Relaxed structures from a DFT study of Ru on Al's site in AlN (P63mc)

They can include metastable forms and reference structures, such as a clean host or a free molecule. Learned potentials proposed many of the starting structures, and made any amorphous part.

A periodic cell (Al31N32Ru, charge -3, atomic moments summing to 1.7 μB), relaxed in r2SCAN:
64
Lattice="7.7677 2.6908 -4.9791 -1.5535 8.0724 -4.9791 7.7677 2.6908 4.9791" pbc="T T T"
N 4.653 9.846 -8.005
N 7.791 9.783 -7.973
Al 6.207 8.949 -7.417
Al 3.091 8.963 -7.412
N 0.472 8.677 -5.797
N 7.701 6.449 -5.585
N 4.623 6.281 -5.522
N 9.364 8.925 -5.518
N 3.16 8.97 -5.512
N 6.192 8.979 -5.535
N 10.918 11.618 -5.518
Ru 8.209 4.21 -4.968
Al 7.787 9.826 -5
Al 4.63 4.477 -4.942
Al 9.286 7.066 -4.93
Al -0.019 7.155 -4.905
Al 3.069 7.177 -4.941
Al 6.189 7.175 -4.942
Al 10.879 9.846 -4.925
Al 4.669 9.869 -4.924
Al 12.49 12.616 -4.93
N 12.41 7.182 -3.051
N 7.763 9.808 -3.115
N 1.555 4.444 -3.037
N 4.628 4.477 -3.042
N 10.942 4.478 -2.996
N 3.105 7.158 -3.035
N 6.188 7.177 -3.041
N 9.318 7.161 -3.028
N 13.948 9.849 -3.049
N 4.681 9.857 -3.036
N 10.859 9.854 -3.021
N 7.685 4.512 -2.736
Al 9.274 3.596 -2.603
Al 3.099 3.553 -2.457
Al 4.66 6.259 -2.451
Al 6.223 8.963 -2.456
Al -0.015 3.549 -2.425
Al 6.184 3.573 -2.445
Al 1.568 6.227 -2.422
Al 7.748 6.281 -2.444
Al 10.872 6.266 -2.438
Al 3.143 8.954 -2.423
Al 9.301 8.953 -2.432
Al 12.413 8.957 -2.434
N 9.357 3.547 -0.591
N 3.136 3.582 -0.569
N 13.783 6.224 -0.606
N 4.66 6.26 -0.553
N 10.837 6.262 -0.556
N 6.216 8.918 -0.568
N 6.173 3.564 -0.531
N 7.75 6.298 -0.53
N 9.329 8.893 -0.532
Al 7.774 4.462 -0.079
Al 4.653 4.474 0.044
Al 10.902 4.457 -0.021
Al 6.202 7.158 0.045
Al 3.098 1.791 0.073
Al 9.306 7.137 0.054
N 7.761 4.47 1.85
N 10.905 4.488 1.863
Al 9.34 3.557 2.421
Al 6.225 3.592 2.555

A periodic cell (Al31N32Ru, charge -2, atomic moments summing to 2.6 μB), relaxed in r2SCAN:
64
Lattice="7.7677 2.6908 -4.9791 -1.5535 8.0724 -4.9791 7.7677 2.6908 4.9791" pbc="T T T"
N 4.656 9.846 -8.022
N 7.778 9.836 -8.015
Al 3.103 8.962 -7.423
Al 6.214 8.959 -7.427
N 7.753 6.591 -5.612
N 4.65 6.274 -5.531
N 3.16 8.96 -5.531
N 6.199 9.005 -5.54
N 9.355 8.981 -5.533
N 10.871 11.606 -5.533
Ru 7.798 4.459 -5.163
Al 7.779 9.847 -4.955
Al 4.617 4.469 -4.941
Al 0.023 7.133 -4.936
Al 3.095 7.17 -4.949
Al 6.195 7.205 -4.938
Al 9.325 7.181 -4.939
Al 10.88 9.85 -4.932
Al 4.67 9.878 -4.94
Al 12.414 12.535 -4.94
N 1.561 4.469 -3.055
N 12.411 7.179 -3.063
N 4.668 9.85 -3.055
N 7.766 9.835 -3.066
N 13.957 9.861 -3.061
N 4.645 4.478 -3.041
N 10.896 4.475 -3.036
N 3.106 7.165 -3.05
N 6.201 7.174 -3.038
N 9.324 7.17 -3.043
N 10.87 9.856 -3.031
N 7.769 4.471 -2.813
Al 3.099 3.57 -2.455
Al 6.219 3.58 -2.469
Al 9.32 3.577 -2.465
Al 4.66 6.265 -2.459
Al 7.765 6.258 -2.466
Al 6.216 8.967 -2.454
Al -0.007 3.573 -2.441
Al 1.56 6.253 -2.445
Al 10.873 6.267 -2.447
Al 3.122 8.96 -2.445
Al 9.314 8.956 -2.444
Al 12.428 8.955 -2.449
N 1.86 0.706 -0.644
N 3.111 3.574 -0.556
N 6.18 3.576 -0.553
N 9.35 3.559 -0.551
N 13.698 6.12 -0.632
N 4.658 6.268 -0.562
N 10.825 6.256 -0.56
N 9.344 8.911 -0.551
N 6.213 8.953 -0.556
N 7.749 6.294 -0.55
Al 3.144 1.774 0.044
Al 4.653 4.478 0.03
Al 7.768 4.472 -0.042
Al 10.886 4.466 0.025
Al 9.304 7.144 0.039
Al 6.206 7.166 0.033
N 7.766 4.474 1.867
N 10.89 4.484 1.914
Al 6.213 3.583 2.539
Al 9.324 3.573 2.528

A periodic cell (Al31N32Ru, charge +3, net moment 2 μB), relaxed in HSE06:
64
Lattice="7.7677 2.6908 -4.9791 -1.5535 8.0724 -4.9791 7.7677 2.6908 4.9791" pbc="T T T"
N 4.66 9.864 -8.045
N 7.764 9.864 -8.048
Al 6.214 8.964 -7.451
N 4.658 6.28 -5.563
N 3.104 8.967 -5.562
N 6.218 8.965 -5.559
N 9.311 8.969 -5.563
N 10.869 11.668 -5.563
N 7.771 6.257 -5.549
Ru 7.766 4.485 -5.033
Al 3.097 7.181 -4.962
Al 4.663 9.861 -4.978
Al 7.765 9.859 -4.97
Al 10.871 9.868 -4.968
Al 4.58 4.533 -4.937
Al 6.132 7.22 -4.936
Al 9.402 7.226 -4.935
Al 12.424 12.461 -4.935
N 7.764 4.486 -3.159
N 1.552 4.485 -3.072
N 4.656 4.488 -3.068
N 10.874 4.488 -3.069
N 3.106 7.176 -3.07
N 6.208 7.176 -3.068
N 9.323 7.176 -3.065
N 12.425 7.176 -3.069
N 4.658 9.866 -3.072
N 7.765 9.866 -3.065
N 10.872 9.867 -3.074
N 13.98 9.868 -3.069
Al 6.141 3.548 -2.458
Al 9.391 3.547 -2.456
Al 3.098 3.586 -2.482
Al 1.565 6.277 -2.481
Al 4.648 6.285 -2.466
Al 10.879 6.28 -2.472
Al 7.765 6.36 -2.457
Al 3.114 8.96 -2.481
Al 6.211 8.977 -2.482
Al 9.329 8.982 -2.481
Al 12.42 8.974 -2.489
Al 10.867 11.646 -2.48
N 1.531 0.909 -0.571
N 3.11 3.591 -0.582
N 6.222 3.59 -0.585
N 9.316 3.59 -0.583
N 4.654 6.281 -0.577
N 7.769 6.269 -0.584
N 10.88 6.276 -0.58
N 14.002 6.286 -0.571
N 6.212 8.964 -0.582
N 9.321 8.973 -0.583
Al 3.189 1.841 0.042
Al 4.664 4.502 0.003
Al 7.769 4.483 0.002
Al 10.879 4.489 0.009
Al 6.2 7.163 0.004
Al 9.327 7.175 0.001
Al 7.767 9.77 0.042
N 7.764 4.486 1.931
N 10.873 4.486 1.914
Al 6.197 3.579 2.391
Al 9.333 3.58 2.392
Al 7.766 6.296 2.391

A periodic cell (Al31N32Ru, charge +2, net moment 1 μB), relaxed in HSE06:
64
Lattice="7.7677 2.6908 -4.9791 -1.5535 8.0724 -4.9791 7.7677 2.6908 4.9791" pbc="T T T"
N 4.659 9.865 -8.038
N 7.766 9.864 -8.048
Al 3.1 8.961 -7.457
Al 6.215 8.968 -7.455
N 4.664 6.279 -5.562
N 7.794 6.306 -5.567
N 3.106 8.967 -5.559
N 6.218 8.968 -5.561
N 9.319 8.972 -5.563
N 10.87 11.66 -5.561
Ru 7.725 4.49 -5.087
Al 3.1 7.18 -4.965
Al 4.662 9.862 -4.978
Al 7.768 9.863 -4.975
Al 10.874 9.865 -4.966
Al 4.589 4.522 -4.939
Al 6.161 7.212 -4.946
Al 9.386 7.218 -4.932
Al 12.424 12.469 -4.934
N 1.555 4.487 -3.075
N 4.656 4.487 -3.065
N 7.765 4.485 -3.131
N 10.875 4.487 -3.061
N 3.108 7.175 -3.071
N 6.21 7.179 -3.07
N 9.321 7.175 -3.057
N 12.424 7.175 -3.071
N 4.658 9.864 -3.073
N 7.767 9.862 -3.075
N 10.873 9.866 -3.069
N 13.977 9.871 -3.075
Al 3.1 3.584 -2.478
Al 6.175 3.57 -2.468
Al 9.352 3.566 -2.477
Al 1.563 6.279 -2.482
Al 4.654 6.284 -2.471
Al 7.76 6.318 -2.472
Al 10.875 6.279 -2.472
Al 3.109 8.96 -2.48
Al 6.215 8.976 -2.482
Al 9.325 8.976 -2.48
Al 12.424 8.972 -2.488
N 1.568 0.903 -0.598
N 3.11 3.586 -0.577
N 6.222 3.591 -0.58
N 9.314 3.59 -0.584
N 13.954 6.247 -0.567
N 4.658 6.28 -0.579
N 7.768 6.269 -0.582
N 10.875 6.276 -0.579
N 6.219 8.968 -0.581
N 9.322 8.973 -0.582
Al 3.16 1.82 0.041
Al 4.662 4.496 0.002
Al 7.771 4.483 0.013
Al 10.874 4.485 0.006
Al 6.207 7.167 0.002
Al 9.323 7.176 0.001
Al 7.773 9.812 0.034
N 10.876 4.487 1.906
N 7.762 4.486 1.954
Al 6.19 3.574 2.419
Al 9.341 3.574 2.43
Al 7.766 6.306 2.424

A periodic cell (Al31N32Ru, charge +1), relaxed in HSE06:
64
Lattice="7.7677 2.6908 -4.9791 -1.5535 8.0724 -4.9791 7.7677 2.6908 4.9791" pbc="T T T"
N 4.658 9.866 -8.041
N 7.768 9.863 -8.041
Al 3.106 8.966 -7.458
Al 6.212 8.97 -7.457
N 4.664 6.276 -5.557
N 7.767 6.36 -5.581
N 3.113 8.965 -5.561
N 6.213 8.975 -5.562
N 9.323 8.976 -5.562
N 10.869 11.655 -5.562
Ru 7.764 4.486 -5.124
Al 3.105 7.175 -4.968
Al 4.662 9.867 -4.978
Al 7.766 9.864 -4.977
Al 10.874 9.866 -4.965
Al 4.611 4.5 -4.944
Al 0.01 7.126 -4.945
Al 6.176 7.209 -4.944
Al 9.357 7.209 -4.945
Al 12.417 12.508 -4.945
N 1.558 4.489 -3.079
N 4.654 4.486 -3.06
N 7.765 4.486 -3.088
N 10.877 4.485 -3.062
N 3.107 7.175 -3.073
N 6.209 7.179 -3.06
N 9.32 7.177 -3.062
N 12.418 7.179 -3.079
N 4.658 9.859 -3.079
N 7.767 9.859 -3.078
N 10.872 9.867 -3.067
N 13.973 9.872 -3.079
Al 3.102 3.584 -2.48
Al 6.202 3.583 -2.48
Al 9.33 3.582 -2.48
Al 1.562 6.28 -2.481
Al 4.655 6.281 -2.474
Al 7.764 6.29 -2.48
Al 10.872 6.279 -2.478
Al 3.109 8.961 -2.48
Al 6.214 8.975 -2.48
Al 9.323 8.971 -2.48
Al 12.425 8.97 -2.484
N 1.621 0.857 -0.601
N 3.103 3.585 -0.578
N 6.218 3.592 -0.576
N 9.314 3.591 -0.577
N 13.91 6.237 -0.602
N 4.656 6.28 -0.58
N 7.765 6.272 -0.576
N 10.869 6.275 -0.583
N 6.214 8.973 -0.578
N 9.327 8.964 -0.582
Al 3.154 1.809 0.034
Al 4.658 4.492 0.001
Al 7.766 4.485 0.023
Al 10.875 4.485 0.002
Al 6.206 7.173 0.001
Al 9.321 7.172 0.002
N 10.88 4.487 1.901
N 7.764 4.486 1.974
Al 6.182 3.571 2.454
Al 9.349 3.571 2.454
Al 7.766 6.314 2.453

A periodic cell (Al31N32Ru, net moment 1 μB), relaxed in HSE06:
64
Lattice="7.7677 2.6908 -4.9791 -1.5535 8.0724 -4.9791 7.7677 2.6908 4.9791" pbc="T T T"
N 4.66 9.873 -8.046
N 7.771 9.855 -8.034
Al 3.113 8.974 -7.456
Al 6.208 8.973 -7.457
N 4.647 6.286 -5.561
N 7.723 6.424 -5.586
N 3.144 8.973 -5.561
N 6.206 8.989 -5.562
N 9.329 8.976 -5.561
N 10.872 11.649 -5.561
Ru 7.817 4.455 -5.182
Al 3.098 7.18 -4.975
Al 9.324 7.192 -4.956
Al 4.671 9.881 -4.973
Al 7.768 9.861 -4.981
Al 10.871 9.868 -4.963
Al 12.414 12.545 -4.956
Al 4.611 4.505 -4.949
Al 0.03 7.125 -4.945
Al 6.172 7.206 -4.949
N 1.551 4.483 -3.075
N 4.646 4.492 -3.055
N 7.777 4.479 -3.081
N 10.886 4.486 -3.054
N 3.102 7.178 -3.076
N 6.2 7.184 -3.055
N 9.314 7.172 -3.067
N 12.41 7.187 -3.088
N 4.66 9.868 -3.075
N 7.769 9.851 -3.087
N 10.866 9.871 -3.064
N 13.962 9.875 -3.088
Al -0.016 3.631 -2.488
Al 3.098 3.582 -2.478
Al 6.217 3.599 -2.497
Al 9.322 3.586 -2.49
Al 1.561 6.275 -2.477
Al 4.651 6.283 -2.477
Al 7.759 6.27 -2.497
Al 10.868 6.281 -2.477
Al 3.113 8.964 -2.477
Al 6.214 8.979 -2.478
Al 9.319 8.961 -2.477
Al 12.42 8.973 -2.481
N 1.756 0.78 -0.615
N 3.097 3.58 -0.577
N 6.215 3.603 -0.575
N 9.316 3.59 -0.572
N 13.831 6.243 -0.607
N 4.65 6.284 -0.583
N 7.755 6.269 -0.575
N 10.852 6.274 -0.583
N 9.336 8.934 -0.582
N 6.215 8.982 -0.577
Al 3.165 1.792 0.034
Al 4.65 4.493 -0.003
Al 7.767 4.484 0.036
Al 10.879 4.486 -0.002
Al 6.201 7.179 -0.003
Al 9.313 7.159 0.006
N 10.889 4.49 1.892
N 7.773 4.481 2.011
Al 6.168 3.579 2.491
Al 9.377 3.555 2.486

A periodic cell (Al31N32Ru, charge -1, net moment 2 μB), relaxed in HSE06:
64
Lattice="7.7677 2.6908 -4.9791 -1.5535 8.0724 -4.9791 7.7677 2.6908 4.9791" pbc="T T T"
N 4.656 9.864 -8.042
N 7.773 9.854 -8.031
Al 6.209 8.973 -7.451
Al 3.108 8.976 -7.446
N 4.647 6.285 -5.556
N 7.755 6.542 -5.608
N 3.145 8.981 -5.553
N 6.2 9.004 -5.561
N 9.353 8.987 -5.555
N 10.875 11.622 -5.556
Ru 7.777 4.479 -5.193
Al 4.621 4.485 -4.958
Al 0.015 7.151 -4.953
Al 3.091 7.184 -4.977
Al 6.193 7.209 -4.958
Al 9.326 7.192 -4.958
Al 4.67 9.884 -4.974
Al 7.777 9.854 -4.987
Al 10.879 9.864 -4.954
Al 12.415 12.544 -4.959
N 1.559 4.485 -3.083
N 4.648 4.489 -3.058
N 7.77 4.483 -3.063
N 10.888 4.486 -3.052
N 3.103 7.177 -3.077
N 6.204 7.183 -3.058
N 9.321 7.18 -3.062
N 12.41 7.189 -3.09
N 7.767 9.848 -3.093
N 4.663 9.861 -3.083
N 10.867 9.87 -3.053
N 13.96 9.874 -3.09
Al -0.008 3.642 -2.462
Al 3.101 3.583 -2.479
Al 6.228 3.599 -2.507
Al 9.308 3.595 -2.499
Al 1.561 6.272 -2.469
Al 4.655 6.281 -2.483
Al 7.765 6.259 -2.507
Al 10.868 6.28 -2.472
Al 3.116 8.965 -2.47
Al 6.214 8.976 -2.479
Al 9.315 8.965 -2.467
Al 12.425 8.971 -2.474
N 1.788 0.76 -0.633
N 3.111 3.587 -0.581
N 6.213 3.602 -0.575
N 9.324 3.586 -0.571
N 13.747 6.157 -0.629
N 4.655 6.281 -0.586
N 7.754 6.271 -0.575
N 10.837 6.272 -0.582
N 9.329 8.929 -0.574
N 6.216 8.965 -0.581
Al 3.135 1.791 0.026
Al 4.657 4.492 -0.002
Al 7.771 4.482 0.032
Al 10.889 4.482 -0.008
Al 6.205 7.174 -0.002
Al 9.31 7.157 0.005
N 10.889 4.493 1.886
N 7.768 4.484 2.013
Al 6.162 3.567 2.517
Al 9.374 3.557 2.508

A periodic cell (Al31N32Ru, charge -2, net moment 3 μB), relaxed in HSE06:
64
Lattice="7.7677 2.6908 -4.9791 -1.5535 8.0724 -4.9791 7.7677 2.6908 4.9791" pbc="T T T"
N 4.652 9.863 -8.053
N 7.779 9.851 -8.048
Al 3.101 8.973 -7.455
Al 6.211 8.974 -7.461
N 7.756 6.483 -5.675
N 4.646 6.286 -5.566
N 3.128 8.967 -5.562
N 6.201 8.995 -5.569
N 9.351 8.97 -5.563
N 10.888 11.633 -5.562
Al 0.001 7.192 -4.984
Al 3.097 7.18 -4.979
Al 6.222 7.174 -4.989
Al 9.298 7.156 -4.985
Al 7.781 9.842 -4.977
Al 4.656 9.865 -4.968
Al 10.877 9.864 -4.972
Al 12.433 12.586 -4.984
Ru 7.772 4.48 -4.739
N 1.568 4.488 -3.088
N 4.649 4.485 -3.076
N 10.893 4.481 -3.068
N 3.108 7.174 -3.078
N 6.207 7.184 -3.075
N 9.319 7.184 -3.074
N 12.4 7.196 -3.092
N 7.764 9.841 -3.094
N 4.665 9.851 -3.088
N 10.865 9.871 -3.071
N 13.949 9.88 -3.092
N 7.772 4.482 -2.583
Al 3.101 3.585 -2.488
Al 6.198 3.58 -2.461
Al 9.343 3.574 -2.456
Al 1.561 6.265 -2.477
Al 4.665 6.275 -2.496
Al 7.765 6.296 -2.461
Al 10.868 6.278 -2.482
Al 3.122 8.969 -2.476
Al 6.213 8.974 -2.487
Al 9.314 8.971 -2.476
Al 12.42 8.973 -2.482
N 1.735 0.791 -0.696
N 13.797 6.185 -0.695
N 3.101 3.586 -0.592
N 4.659 6.279 -0.596
N 10.845 6.276 -0.59
N 6.212 8.974 -0.592
N 9.333 8.951 -0.583
N 6.151 3.564 -0.545
N 9.384 3.55 -0.543
N 7.756 6.344 -0.545
Al 7.768 4.484 -0.137
Al 3.093 1.784 -0.005
Al 4.637 4.486 0.006
Al 10.902 4.484 0.002
Al 6.2 7.194 0.006
Al 9.32 7.179 0.011
Al 12.432 7.169 -0.01
N 7.765 4.486 1.832
N 10.894 4.499 1.886
Al 6.212 3.595 2.462
Al 9.319 3.588 2.459
Al 7.759 6.276 2.462

A periodic cell (Al31N32Ru, charge -3, net moment 2 μB), relaxed in HSE06:
64
Lattice="7.7677 2.6908 -4.9791 -1.5535 8.0724 -4.9791 7.7677 2.6908 4.9791" pbc="T T T"
N 4.641 9.838 -8.031
N 7.792 9.825 -8.028
Al 3.087 8.97 -7.437
Al 6.212 8.963 -7.448
N 7.752 6.438 -5.703
N 4.639 6.29 -5.556
N 6.2 8.976 -5.558
N 9.357 8.945 -5.545
N 3.102 8.966 -5.544
N 10.913 11.641 -5.546
Al 4.712 4.481 -4.978
Al 6.242 7.131 -4.978
Al 9.272 7.106 -4.966
Al -0.028 7.24 -4.967
Al 3.09 7.184 -4.962
Al 7.787 9.829 -4.976
Al 4.646 9.853 -4.966
Al 10.877 9.864 -4.961
Al 12.464 12.634 -4.966
Ru 7.773 4.48 -4.431
N 1.57 4.481 -3.09
N 4.626 4.486 -3.06
N 3.108 7.174 -3.059
N 6.196 7.204 -3.06
N 9.335 7.206 -3.052
N 12.4 7.204 -3.092
N 7.763 9.841 -3.094
N 4.671 9.853 -3.09
N 10.861 9.873 -3.06
N 13.942 9.876 -3.093
N 10.922 4.483 -3.049
Al 3.09 3.579 -2.477
Al 6.184 3.569 -2.473
Al 9.361 3.564 -2.472
Al 1.565 6.246 -2.458
Al 4.667 6.274 -2.485
Al 7.768 6.313 -2.474
Al 10.878 6.282 -2.469
Al 3.14 8.974 -2.458
Al 6.212 8.988 -2.478
Al 9.31 8.986 -2.458
Al 12.418 8.975 -2.473
N 7.773 4.481 -2.382
N 1.691 0.817 -0.727
N 13.836 6.211 -0.723
N 3.092 3.583 -0.584
N 4.66 6.278 -0.588
N 10.862 6.286 -0.579
N 6.21 8.984 -0.584
N 9.321 8.974 -0.565
N 6.121 3.542 -0.544
N 9.423 3.528 -0.541
N 7.76 6.381 -0.544
Al 7.771 4.482 -0.244
Al 3.037 1.785 0.011
Al 4.629 4.479 0.009
Al 10.916 4.486 0.003
Al 6.202 7.205 0.009
Al 9.325 7.194 0.013
N 7.764 4.486 1.772
N 10.894 4.5 1.885
Al 6.229 3.607 2.445
Al 9.299 3.6 2.441
Al 7.757 6.255 2.444

A periodic cell (Al31N32Ru, charge -5), relaxed in HSE06:
64
Lattice="7.7677 2.6908 -4.9791 -1.5535 8.0724 -4.9791 7.7677 2.6908 4.9791" pbc="T T T"
N 4.626 9.816 -7.99
N 7.818 9.74 -7.918
Al 6.21 8.947 -7.422
Al 3.05 8.978 -7.392
N 7.726 6.492 -5.707
N 4.618 6.302 -5.544
N 9.391 8.913 -5.515
N 3.052 8.98 -5.502
N 6.164 8.972 -5.545
N 10.959 11.628 -5.516
Al 4.695 4.493 -4.972
Al 6.223 7.141 -4.972
Al 7.793 9.809 -5.045
Al 4.607 9.851 -4.959
Al 9.27 7.028 -4.921
Al 3.05 7.208 -4.941
Al -0.176 7.415 -4.867
Al 10.887 9.859 -4.935
Al 12.531 12.676 -4.92
Ru 8.033 4.328 -4.557
N 7.765 9.81 -3.17
N 1.586 4.455 -3.082
N 4.644 4.482 -3.065
N 6.207 7.19 -3.066
N 12.403 7.217 -3.089
N 4.701 9.852 -3.082
N 13.932 9.866 -3.089
N 3.128 7.162 -3.033
N 9.346 7.23 -3.012
N 10.853 9.878 -3.032
N 11.008 4.502 -2.939
Al 9.317 3.589 -2.611
Al 3.106 3.556 -2.48
Al 6.214 3.562 -2.508
Al 4.686 6.263 -2.471
Al 7.789 6.294 -2.504
Al 6.24 8.985 -2.48
Al 12.407 8.98 -2.46
N 7.719 4.515 -2.358
Al 1.593 6.208 -2.417
Al 10.89 6.292 -2.444
Al 3.187 8.969 -2.418
Al 9.284 9.014 -2.413
N 1.748 0.784 -0.967
N 13.776 6.208 -0.728
N 9.418 3.531 -0.558
N 3.109 3.594 -0.597
N 4.674 6.27 -0.576
N 10.847 6.319 -0.566
N 6.209 8.963 -0.597
N 6.11 3.53 -0.547
N 7.764 6.398 -0.545
N 9.284 9.01 -0.523
Al 7.761 4.488 -0.319
Al 10.936 4.489 -0.066
Al 4.631 4.467 0.01
Al 6.214 7.209 0.011
Al 9.307 7.228 0.021
Al 2.81 1.824 0.112
N 7.74 4.5 1.727
N 10.922 4.514 1.809
Al 9.308 3.595 2.263
Al 6.235 3.609 2.453
Al 7.76 6.249 2.453

A periodic cell (Al31N32Ru, charge -4, net moment 1 μB), relaxed in HSE06:
64
Lattice="7.7677 2.6908 -4.9791 -1.5535 8.0724 -4.9791 7.7677 2.6908 4.9791" pbc="T T T"
N 4.633 9.829 -8
N 7.817 9.759 -7.95
Al 3.063 8.977 -7.406
Al 6.213 8.958 -7.431
N 7.714 6.483 -5.687
N 4.615 6.304 -5.543
N 9.381 8.92 -5.518
N 3.069 8.987 -5.511
N 6.169 8.991 -5.55
N 10.945 11.631 -5.518
Al 6.209 7.174 -4.985
Al 7.793 9.822 -5.029
Al 4.617 9.862 -4.951
Al 9.269 7.043 -4.931
Al 3.051 7.207 -4.944
Al -0.13 7.334 -4.892
Al 10.885 9.859 -4.939
Al 12.512 12.665 -4.932
Ru 8.065 4.316 -4.609
N 7.766 9.824 -3.15
N 1.578 4.458 -3.077
N 4.651 4.481 -3.075
N 6.213 7.184 -3.075
N 12.399 7.214 -3.085
N 4.695 9.858 -3.076
N 13.933 9.872 -3.086
N 10.994 4.494 -2.97
N 3.122 7.166 -3.037
N 9.34 7.217 -3.019
N 10.856 9.877 -3.035
Al 9.325 3.585 -2.599
Al 3.106 3.563 -2.484
Al 6.188 3.551 -2.464
N 7.704 4.517 -2.453
Al 4.681 6.266 -2.48
Al 7.787 6.314 -2.468
Al 10.884 6.284 -2.452
Al 6.234 8.982 -2.483
Al 12.409 8.98 -2.459
Al 1.587 6.215 -2.422
Al 3.178 8.969 -2.422
Al 9.293 9.004 -2.427
N 1.77 0.772 -0.89
N 13.78 6.222 -0.704
N 9.407 3.537 -0.581
N 3.113 3.602 -0.6
N 4.67 6.273 -0.583
N 10.834 6.305 -0.571
N 6.205 8.958 -0.599
N 6.122 3.548 -0.539
N 7.756 6.377 -0.54
N 9.286 8.992 -0.532
Al 7.771 4.482 -0.287
Al 10.924 4.483 -0.051
Al 4.63 4.481 0.017
Al 6.202 7.204 0.016
Al 9.303 7.214 0.027
Al 12.427 7.179 -0.006
Al 2.904 1.828 0.088
N 7.747 4.496 1.764
N 10.909 4.506 1.828
Al 9.309 3.594 2.321
Al 6.226 3.612 2.467
Al 7.751 6.257 2.465

A periodic cell (Al31N32Ru, charge +3, net moment 2 μB), relaxed in DD-RSH-CAM:
64
Lattice="7.7677 2.6908 -4.9791 -1.5535 8.0724 -4.9791 7.7677 2.6908 4.9791" pbc="T T T"
N 4.659 9.862 -8.044
N 7.764 9.863 -8.048
Al 6.214 8.962 -7.451
N 4.655 6.281 -5.562
N 3.102 8.967 -5.561
N 6.218 8.964 -5.559
N 9.311 8.967 -5.563
N 10.871 11.668 -5.563
N 7.77 6.247 -5.548
Ru 7.767 4.485 -5.021
Al 3.094 7.182 -4.961
Al 4.663 9.861 -4.978
Al 7.765 9.858 -4.97
Al 10.872 9.867 -4.967
Al 4.579 4.536 -4.936
Al 6.128 7.22 -4.935
Al 9.405 7.226 -4.933
Al 12.426 12.459 -4.933
N 7.764 4.486 -3.159
N 1.55 4.484 -3.072
N 4.654 4.488 -3.069
N 10.875 4.488 -3.069
N 3.105 7.176 -3.068
N 6.207 7.178 -3.068
N 9.324 7.178 -3.065
N 12.427 7.175 -3.069
N 4.659 9.868 -3.072
N 7.765 9.868 -3.065
N 10.873 9.867 -3.073
N 13.981 9.866 -3.069
Al 6.136 3.545 -2.458
Al 9.396 3.544 -2.457
Al 3.097 3.585 -2.482
Al 1.565 6.275 -2.48
Al 4.648 6.285 -2.465
Al 10.881 6.281 -2.472
Al 7.765 6.366 -2.458
Al 3.115 8.961 -2.48
Al 6.211 8.979 -2.481
Al 9.329 8.984 -2.48
Al 12.42 8.973 -2.489
Al 10.865 11.646 -2.48
N 1.523 0.914 -0.57
N 3.111 3.592 -0.582
N 6.222 3.59 -0.588
N 9.317 3.589 -0.585
N 4.655 6.281 -0.577
N 7.769 6.269 -0.587
N 10.881 6.277 -0.58
N 14.01 6.291 -0.569
N 6.212 8.963 -0.582
N 9.319 8.973 -0.582
Al 3.191 1.844 0.043
Al 4.665 4.503 0.003
Al 7.77 4.482 -0.005
Al 10.88 4.489 0.008
Al 6.2 7.162 0.004
Al 9.327 7.175 0.001
Al 7.765 9.768 0.043
N 7.765 4.486 1.923
N 10.871 4.485 1.914
Al 6.2 3.581 2.388
Al 9.33 3.582 2.388
Al 7.766 6.293 2.388

A periodic cell (Al31N32Ru, charge +2, net moment 1 μB), relaxed in DD-RSH-CAM:
64
Lattice="7.7677 2.6908 -4.9791 -1.5535 8.0724 -4.9791 7.7677 2.6908 4.9791" pbc="T T T"
N 4.658 9.864 -8.038
N 7.766 9.864 -8.048
Al 3.1 8.96 -7.457
Al 6.215 8.967 -7.455
N 4.662 6.28 -5.561
N 7.794 6.3 -5.563
N 3.104 8.967 -5.559
N 6.217 8.967 -5.561
N 9.319 8.972 -5.563
N 10.87 11.661 -5.561
Ru 7.725 4.496 -5.075
Al 3.098 7.18 -4.964
Al 4.662 9.862 -4.978
Al 7.768 9.864 -4.975
Al 10.875 9.865 -4.966
Al 4.592 4.522 -4.941
Al 6.158 7.212 -4.946
Al 9.389 7.219 -4.933
Al 12.425 12.468 -4.933
N 1.553 4.487 -3.074
N 4.654 4.486 -3.066
N 7.764 4.486 -3.129
N 10.875 4.487 -3.064
N 3.108 7.175 -3.07
N 6.21 7.18 -3.071
N 9.321 7.176 -3.058
N 12.426 7.174 -3.071
N 4.658 9.865 -3.072
N 7.767 9.863 -3.075
N 10.874 9.866 -3.069
N 13.979 9.869 -3.074
Al 3.1 3.583 -2.479
Al 6.172 3.569 -2.468
Al 9.354 3.565 -2.478
Al 1.562 6.279 -2.482
Al 4.654 6.283 -2.471
Al 7.76 6.321 -2.471
Al 10.876 6.279 -2.473
Al 3.109 8.961 -2.48
Al 6.215 8.977 -2.481
Al 9.325 8.977 -2.479
Al 12.424 8.971 -2.488
N 1.558 0.905 -0.599
N 3.111 3.586 -0.577
N 6.222 3.591 -0.581
N 9.315 3.59 -0.587
N 13.966 6.25 -0.566
N 4.659 6.279 -0.579
N 7.769 6.27 -0.583
N 10.877 6.276 -0.58
N 6.218 8.966 -0.58
N 9.32 8.972 -0.582
Al 3.158 1.819 0.039
Al 4.662 4.495 0.002
Al 7.771 4.483 0.009
Al 10.875 4.485 0.006
Al 6.207 7.166 0.003
Al 9.324 7.175 0.002
Al 7.771 9.811 0.034
N 7.763 4.487 1.949
N 10.876 4.486 1.906
Al 6.193 3.576 2.418
Al 9.34 3.575 2.428
Al 7.766 6.303 2.424
